Relaxed structures: Sr3NiAg

Films of Sr3NiAg were cut with (010) or (110) faces. Each has the bulk's composition, and bare surfaces. Indices refer to the conventional cell of the ordered crystal (C2/m). The in-plane lattice was held at the bulk's, and all atoms relaxed.

Sr3NiAg (C2/m), relaxed in PBEsol:
{"group": "C2/m", "cell": {"a": 17.723, "b": 4.115, "c": 9.208, "beta": 97.66}, "sites": [["Ag", "4i", 0.0733, 0.5, 0.597], ["Ni", "4i", 0.2322, 0, 0.0362], ["Sr", "4i", 0.0612, 0, 0.3294], ["Sr", "4i", 0.1062, 0.5, 0.954], ["Sr", "4i", 0.2254, 0, 0.7052]]}

The (010) surface of Sr3NiAg (C2/m), 8.2 Å film, relaxed in r2SCAN:
40
Lattice="9.5049 -0.1921 0 -2.8047 18.1363 0 0 0 19.1743" pbc="T T F"
Sr 8.057 2.759 6.139
Sr -1.287 15.332 6.153
Sr 5.125 12.368 6.622
Sr 1.619 5.668 6.671
Sr 6.433 7.358 6.8
Sr 0.215 10.652 6.77
Ag 5.628 1.055 7.705
Ni 8.12 5.068 7.85
Ni -1.424 12.981 7.812
Sr 2.221 1.668 7.92
Sr 4.472 16.298 7.947
Ag 1.129 16.984 7.904
Sr 1.262 13.78 8.538
Sr 5.464 4.171 8.558
Ag 3.084 10.583 8.711
Ag 3.574 7.519 8.843
Ni 0.233 4.094 8.938
Ni 6.448 13.859 8.974
Sr -0.028 7.324 9.424
Sr 6.716 10.663 9.383
Sr 8.131 1.552 9.751
Sr -1.418 16.35 9.792
Ni 7.87 4.782 10.236
Ni -1.15 13.154 10.201
Ag 4.528 1.357 10.331
Ag 2.214 16.429 10.463
Sr 2.639 4.705 10.616
Sr 4.036 13.232 10.636
Sr 0.826 10.714 11.227
Ni -0.017 3.808 11.324
Sr 5.881 7.208 11.254
Ag 4.169 10.029 11.271
Ni 6.722 14.031 11.363
Ag 2.475 7.822 11.469
Sr 1.67 1.518 12.375
Sr 5.083 16.36 12.405
Sr 6.483 3.208 12.504
Sr 0.173 14.645 12.552
Sr 0.046 6.117 13.035
Sr 6.585 11.68 13.021

The (010) surface of Sr3NiAg (C2/m), 8.2 Å film, relaxed in PBEsol:
40
Lattice="9.2106 -0.0031 0 -2.3688 17.5683 0 0 0 19.1743" pbc="T T F"
Sr 7.853 2.85 6.086
Sr -0.991 14.78 6.09
Sr 1.623 5.57 6.694
Sr 5.242 12.033 6.672
Sr 6.269 7.425 6.927
Sr 0.535 10.167 6.914
Ag 5.454 1.138 7.615
Ag 1.405 16.462 7.682
Ni 7.929 5.092 7.839
Ni -1.091 12.519 7.822
Sr 2.229 1.678 7.934
Sr 4.61 15.9 7.954
Sr 5.31 4.209 8.485
Sr 1.543 13.364 8.472
Ag 3.366 10.266 8.809
Ag 3.469 7.342 8.863
Ni 0.377 3.988 8.952
Ni 6.455 13.582 8.969
Sr 0.1 7.058 9.535
Sr 6.733 10.524 9.517
Sr 7.926 1.723 9.64
Sr -1.076 15.825 9.657
Ni 7.65 4.793 10.223
Ni -0.798 12.767 10.206
Ag 4.557 1.439 10.311
Ag 2.292 16.084 10.365
Sr 2.716 4.572 10.69
Sr 4.115 12.986 10.702
Sr 5.797 7.103 11.24
Sr 1.047 10.449 11.22
Ni 0.097 3.689 11.336
Ni 6.748 13.831 11.352
Ag 4.252 9.888 11.493
Ag 2.572 7.643 11.559
Sr 1.757 1.356 12.247
Sr 5.122 16.182 12.26
Sr 6.403 3.211 12.48
Sr 0.415 14.317 12.502
Sr 0.173 5.931 13.088
Sr 6.649 11.569 13.084

The (110) surface of Sr3NiAg (C2/m), 12.0 Å film, relaxed in r2SCAN:
30
Lattice="9.5049 -0.187 0 -1.4023 9.3029 0 0 0 24.5284" pbc="T T F"
Sr 2.62 1.513 6.541
Sr 6.541 3.584 7.166
Ni 0.182 3.499 7.398
Sr -0.173 6.504 7.44
Ag 2.638 7.875 7.867
Ag 5.379 0.891 8.508
Sr 8.843 0.934 8.797
Ni 8.639 3.869 9.278
Sr 2.204 4.227 9.437
Sr 5.087 7.169 9.862
Sr 2.999 0.021 10.504
Sr 6.177 2.803 11.113
Ni -0.273 3.084 11.223
Sr -0.695 5.967 11.618
Ag 2.628 6.562 11.986
Ag 4.129 8.96 12.543
Sr 8.854 0.252 12.911
Ni 8.433 3.135 13.305
Sr 1.983 3.416 13.415
Sr 5.161 6.198 14.024
Sr 1.67 8.353 14.667
Sr 5.956 1.992 15.091
Ni 9.025 2.163 15.251
Sr -0.683 5.285 15.732
Ag 2.781 5.328 16.021
Ag 4.12 7.647 16.662
Ni 7.977 2.72 17.131
Sr 6.93 9.018 17.088
Sr 1.619 2.635 17.362
Sr 5.539 4.707 17.988

The (110) surface of Sr3NiAg (C2/m), 12.0 Å film, relaxed in PBEsol:
30
Lattice="9.2106 -0.003 0 -1.1844 9.0218 0 0 0 24.5284" pbc="T T F"
Sr 2.474 1.533 6.563
Sr 6.306 3.698 7.199
Ni 0.198 3.41 7.476
Sr -0.087 6.344 7.457
Ag 2.699 7.712 7.91
Ag 5.111 1.065 8.567
Sr 8.507 1.091 8.826
Ni 8.301 4.026 9.325
Sr 2.215 4.127 9.448
Sr 5.094 7.061 9.904
Sr 2.819 0.084 10.513
Sr 5.989 2.914 11.148
Ni -0.182 2.964 11.209
Sr -0.528 5.803 11.656
Ag 2.717 6.389 12.001
Ag 4.126 8.836 12.528
Sr 8.555 0.4 12.872
Ni 8.209 3.238 13.32
Sr 2.038 3.288 13.38
Sr 5.208 6.119 14.015
Sr 1.748 8.163 14.624
Sr 5.812 2.076 15.08
Ni -0.274 2.176 15.203
Sr -0.48 5.112 15.703
Ag 2.916 5.138 15.961
Ag 4.144 7.512 16.619
Ni 7.829 2.793 17.053
Sr 6.929 8.88 17.072
Sr 1.721 2.505 17.329
Sr 5.553 4.669 17.965
